Monoclinic NaLi3Ru4O8 from first principles

This crystal was derived from LiRuO2 (Pnnm) by replacing 25% of the Li by Na in an ordered pattern.

How was it computed?
The geometry is from r2SCAN (VASP, 520 eV cutoff) under symmetry constraints. Values from PBEsol (VASP) and the machine-learned potential MACE-MPA-0 follow a separate relaxation.

Computing times, on virtual CPUs of a shared Intel Xeon server
Method | k-points | One run
r2SCAN (VASP) | 7×7×7 | not given
PBEsol (VASP) | 7×7×7 | not given
MACE-MPA-0 | n/a | under 1 s on 1 CPU
PBEsol+DMFT (w2dynamics) | 8×8×8 | 19 min on 8 CPUs
One run is the wall time to compute the 16-atom cell from scratch, at fixed geometry with those k-points, plus any analysis of its bands, orbitals and charges, which differs between methods. DMFT's k-points and times are for primitive cells, which can have fewer atoms, and one run covers its bands and all the iterations of its loop.

The density of states is a broadened average over interpolated bands, and can be 20% or more from the value at the Fermi level itself.

Where are the atoms?
Monoclinic, C2/m (No. 12), with a = 10.041 Å, b = 5.544 Å, c = 7.192 Å, β = 134.0°
Na 2a (0, 0, 0)
Li 2b (0, 1/2, 0), 4h (0, 0.252, 1/2)
O 4i (0.2998, 0, 0.259), 4i (0.2182, 0, 0.758), 8j (0.0408, 0.254, 0.265)
Ru 4i (0.2529, 0, 0.503), 4e (1/4, 1/4, 0)

What is known of its stability?
At 0 K, MACE-MPA-0 finds no imaginary vibration at the zone centre. Its r2SCAN energy of mixing from LiRuO2 and NaRuO2 in the Pnnm structure is +4 meV/atom.

What does the calculation predict?
Method | Formation energy (eV/atom) | Volume per atom (Å³) | Bulk modulus (GPa) | Density of states within 0.4 eV of E_F (states/eV per atom)
r2SCAN | −1.379 | 8.99 | n/a | 0.46
PBEsol | −1.235 | 8.85 | n/a | 0.49
MACE-MPA-0 | −1.228 | 9.62 | 159 | n/a

It has no band gap in r2SCAN, and the states at the Fermi level are mainly Ru d and O p. Dynamical mean-field theory (PBEsol+DMFT in w2dynamics; U = 4.8 eV and J = 0.62 eV on Ru d; a static U of 8 eV on O p) describes the paramagnet at 600 K. Such results depend on U and J, and some true Mott insulators stay metals. The paramagnet is a Fermi liquid. It has a mass enhancement of 1.4 and no large unscreened d moment.